Relaxed structures: Si3C2Ge

Biaxial strain was applied to Si3C2Ge in the (001) plane. Positive strain is tensile. Indices refer to the conventional cell of the ordered crystal (Cm). The atoms and the rest of the lattice relaxed, so that the only stress is the imposed one.

Si3C2Ge (Cm), relaxed in PBEsol (VASP):
{"group": "Cm", "cell": {"a": 14.541, "b": 3.133, "c": 7.005, "beta": 102.76}, "sites": [["C", "2a", 0.0003, 0, 0.523], ["C", "2a", 0.1571, 0.5, 0.3652], ["C", "2a", 0.1702, 0.5, 0.8002], ["C", "2a", 0.328, 0, 0.6424], ["Ge", "2a", 0.0022, 0, 0.9899], ["Ge", "2a", 0.3152, 0, 0.1587], ["Si", "2a", 0.0793, 0.5, 0.5547], ["Si", "2a", 0.1288, 0.5, 0.0586], ["Si", "2a", 0.232, 0, 0.407], ["Si", "2a", 0.2458, 0, 0.8192], ["Si", "2a", 0.4043, 0.5, 0.6715], ["Si", "2a", 0.4369, 0.5, 0.2595]]}

Si3C2Ge (Cm), -0.8% biaxial strain in the (001) plane, relaxed in PBEsol (VASP):
{"group": "Cm", "cell": {"a": 14.423, "b": 3.108, "c": 7.048, "beta": 102.83}, "sites": [["C", "2a", 0.0001, 0, 0.4777], ["C", "2a", 0.172, 0.5, 0.3574], ["C", "2a", 0.3303, 0, 0.2005], ["C", "2a", 0.3434, 0, 0.6341], ["Ge", "2a", 0.186, 0.5, 0.8421], ["Ge", "2a", 0.498, 0.5, 0.0101], ["Si", "2a", 0.0628, 0, 0.7406], ["Si", "2a", 0.0953, 0, 0.3284], ["Si", "2a", 0.254, 0.5, 0.1811], ["Si", "2a", 0.2678, 0.5, 0.592], ["Si", "2a", 0.3698, 0, 0.9407], ["Si", "2a", 0.4206, 0, 0.4454]]}

Si3C2Ge (Cm), -1.6% biaxial strain in the (001) plane, relaxed in PBEsol (VASP) (doubtful):
{"group": "Cm", "cell": {"a": 14.307, "b": 3.083, "c": 7.107, "beta": 103.02}, "sites": [["C", "2a", 0.156, 0.5, 0.3671], ["C", "2a", 0.1691, 0.5, 0.7984], ["C", "2a", 0.3281, 0, 0.6432], ["C", "2a", 0.4992, 0.5, 0.5213], ["Ge", "2a", 0.0021, 0, 0.9898], ["Ge", "2a", 0.3121, 0, 0.1573], ["Si", "2a", 0.0794, 0.5, 0.5545], ["Si", "2a", 0.1323, 0.5, 0.0598], ["Si", "2a", 0.2322, 0, 0.4096], ["Si", "2a", 0.2462, 0, 0.8182], ["Si", "2a", 0.4054, 0.5, 0.6716], ["Si", "2a", 0.4378, 0.5, 0.2592]]}

Si3C2Ge (Cm), -2.4% biaxial strain in the (001) plane, relaxed in PBEsol (VASP) (doubtful):
{"group": "Cm", "cell": {"a": 14.191, "b": 3.058, "c": 7.202, "beta": 103.32}, "sites": [["C", "2a", 0.1549, 0.5, 0.3693], ["C", "2a", 0.1684, 0.5, 0.7968], ["C", "2a", 0.3282, 0, 0.644], ["C", "2a", 0.4983, 0.5, 0.5203], ["Ge", "2a", 0.0026, 0, 0.9891], ["Ge", "2a", 0.3086, 0, 0.1564], ["Si", "2a", 0.0796, 0.5, 0.5548], ["Si", "2a", 0.1359, 0.5, 0.0593], ["Si", "2a", 0.2318, 0, 0.4123], ["Si", "2a", 0.2464, 0, 0.8168], ["Si", "2a", 0.406, 0.5, 0.6714], ["Si", "2a", 0.4393, 0.5, 0.2595]]}

Si3C2Ge (Cm), -2.4% biaxial strain in the (001) plane, other dimensions held, relaxed in PBEsol (VASP):
{"group": "Cm", "cell": {"a": 14.191, "b": 3.058, "c": 6.998, "beta": 102.46}, "sites": [["C", "2a", 0.1556, 0.5, 0.364], ["C", "2a", 0.1691, 0.5, 0.8006], ["C", "2a", 0.3277, 0, 0.6414], ["C", "2a", 0.4998, 0.5, 0.5232], ["Ge", "2a", 0.0015, 0, 0.9886], ["Ge", "2a", 0.3139, 0, 0.1562], ["Si", "2a", 0.0796, 0.5, 0.5557], ["Si", "2a", 0.1313, 0.5, 0.061], ["Si", "2a", 0.2322, 0, 0.4075], ["Si", "2a", 0.2462, 0, 0.819], ["Si", "2a", 0.4047, 0.5, 0.672], ["Si", "2a", 0.4385, 0.5, 0.2609]]}
